Hexagonal WRuP2I2 from first principles

WRuP2I2 was built from WMoP2Cl2 (P-6m2; itself made from MoS2 by substitution) by replacing Cl by I, then replacing Mo by Ru.

How was it computed?
The geometry is from rev-vdW-DF2 (VASP, 500 eV cutoff) under symmetry constraints.

Computing times, on virtual CPUs of a shared server
Method | k-points | One run
rev-vdW-DF2 (VASP) | 14×14×3 | 2.4 min on 6 CPUs
r2SCAN (VASP) | 14×14×3 | 4.4 min on 2 CPUs
One run is the wall time to compute the 6-atom cell from scratch, at fixed geometry with those k-points, plus any analysis of its bands, orbitals and charges, which differs between methods.

A machine-learned potential finds that this structure, once disturbed, distorts and gains at least 271 meV per atom. The density of states is a broadened average over interpolated bands, and can be 20% or more from the value at the Fermi level itself. The formation energy's elemental references include the I2 molecule and orthorhombic P.

Where are the atoms?
{"space_group": "P-6m2 (No. 187)", "abc_angstrom": [3.384, 3.384, 12.369], "angles": [90, 90, 120], "sites": [["P", "2i", 0.6667, 0.3333, 0.3897], ["I", "2h", 0.3333, 0.6667, 0.164], ["Ru", "1d", 0.3333, 0.6667, 0.5], ["W", "1e", 0.6667, 0.3333, 0]]}

What does the calculation predict?
Formation energy (eV/atom): rev-vdW-DF2 gives 0.201
Volume per atom (Å³): rev-vdW-DF2 gives 20.44
Density of states at E_F (states/eV per atom): rev-vdW-DF2 gives 0.79

It has no band gap in rev-vdW-DF2, and the states at the Fermi level are mainly W d and Ru d.

What is known of its stability?
In rev-vdW-DF2 it is unstable against its elements.